Relaxed structures: Mg3Zn2O5

In Mg3Zn2O5, one O atom in 20 (site 1 of 3) was replaced by N, F or Br. All runs used one cell of 40 atoms, in which the atoms and the lattice relaxed.

N substituting for O (site 1 of 3) in Mg3Zn2O5 (R-3m), 1 in 20, spin-polarized, relaxed in PBE:
{"group": "R3m", "cell": {"a": 6.068, "c": 37.142}, "sites": [["Mg", "3a", 0, 0, 0.1997], ["Mg", "3a", 0, 0, 0.8003], ["Mg", "3a", 0, 0, 0], ["Mg", "9b", 0.0006, 0.5003, 0.1996], ["Mg", "9b", 0.1668, 0.3337, 0.1336], ["Mg", "9b", 0.1671, 0.3341, 0.334], ["N", "3a", 0, 0, 0.2981], ["O", "3a", 0, 0, 0.1015], ["O", "3a", 0, 0, 0.4994], ["O", "3a", 0, 0, 0.6993], ["O", "3a", 0, 0, 0.9002], ["O", "9b", 0.0009, 0.5004, 0.3012], ["O", "9b", 0.001, 0.5005, 0.5], ["O", "9b", 0.001, 0.5005, 0.6994], ["O", "9b", 0.1668, 0.3336, 0.4345], ["O", "9b", 0.1686, 0.3372, 0.2311], ["Zn", "3a", 0, 0, 0.4004], ["Zn", "3a", 0, 0, 0.5994], ["Zn", "9b", 0.1669, 0.3338, 0.7338], ["Zn", "9b", 0.1696, 0.3392, 0.9334]]}

F substituting for O (site 1 of 3) in Mg3Zn2O5 (R-3m), 1 in 20, relaxed in PBE:
{"group": "R3m", "cell": {"a": 6.105, "c": 37.366}, "sites": [["F", "3a", 0, 0, 0.3076], ["Mg", "3a", 0, 0, 0.1994], ["Mg", "3a", 0, 0, 0.7999], ["Mg", "3a", 0, 0, 0], ["Mg", "9b", 0.0004, 0.5002, 0.7999], ["Mg", "9b", 0.002, 0.501, 0.1986], ["Mg", "9b", 0.1714, 0.3429, 0.3353], ["O", "3a", 0, 0, 0.1015], ["O", "3a", 0, 0, 0.4998], ["O", "3a", 0, 0, 0.6996], ["O", "3a", 0, 0, 0.8966], ["O", "9b", 0.0001, 0.5001, 0.1014], ["O", "9b", 0.0002, 0.5001, 0.6991], ["O", "9b", 0.0014, 0.5007, 0.8987], ["O", "9b", 0.1669, 0.3338, 0.6343], ["O", "9b", 0.167, 0.3339, 0.833], ["Zn", "3a", 0, 0, 0.4004], ["Zn", "3a", 0, 0, 0.6001], ["Zn", "9b", 0.0149, 0.5074, 0.5974], ["Zn", "9b", 0.168, 0.336, 0.7342]]}

Br substituting for O (site 1 of 3) in Mg3Zn2O5 (R-3m), 1 in 20, relaxed in PBE:
{"group": "R3m", "cell": {"a": 6.172, "c": 38.038}, "sites": [["Br", "3a", 0, 0, 0.2974], ["Mg", "3a", 0, 0, 0.1987], ["Mg", "3a", 0, 0, 0.8], ["Mg", "3a", 0, 0, 0.9991], ["Mg", "9b", 0.0007, 0.5004, 0.7999], ["Mg", "9b", 0.0088, 0.5044, 0.197], ["Mg", "9b", 0.1796, 0.3591, 0.3395], ["O", "3a", 0, 0, 0.1018], ["O", "3a", 0, 0, 0.4987], ["O", "3a", 0, 0, 0.7036], ["O", "3a", 0, 0, 0.8916], ["O", "9b", 0.0006, 0.5003, 0.1019], ["O", "9b", 0.0085, 0.5043, 0.304], ["O", "9b", 0.1669, 0.3338, 0.0342], ["O", "9b", 0.1676, 0.3352, 0.2303], ["O", "9b", 0.1679, 0.3358, 0.832], ["Zn", "3a", 0, 0, 0.4014], ["Zn", "3a", 0, 0, 0.6033], ["Zn", "9b", 0.0376, 0.5188, 0.5935], ["Zn", "9b", 0.1701, 0.3403, 0.7359]]}
